Relaxed structures: MoRu2Al

Hydrostatic pressure was applied to MoRu2Al. The atoms and the lattice relaxed at each pressure.

MoRu2Al (Fm-3m), at 3 GPa, relaxed in PBEsol (VASP):
{"group": "Fm-3m", "cell": {"a": 6.033}, "sites": [["Al", "4a", 0, 0, 0], ["Mo", "4b", 0, 0, 0.5], ["Ru", "8c", 0.25, 0.25, 0.25]]}

MoRu2Al (Fm-3m), at 6 GPa, relaxed in PBEsol (VASP):
{"group": "Fm-3m", "cell": {"a": 6.012}, "sites": [["Al", "4a", 0, 0, 0], ["Mo", "4b", 0, 0, 0.5], ["Ru", "8c", 0.25, 0.25, 0.25]]}

MoRu2Al (Fm-3m), at 9 GPa, relaxed in PBEsol (VASP):
{"group": "Fm-3m", "cell": {"a": 5.992}, "sites": [["Al", "4a", 0, 0, 0], ["Mo", "4b", 0, 0, 0.5], ["Ru", "8c", 0.25, 0.25, 0.25]]}
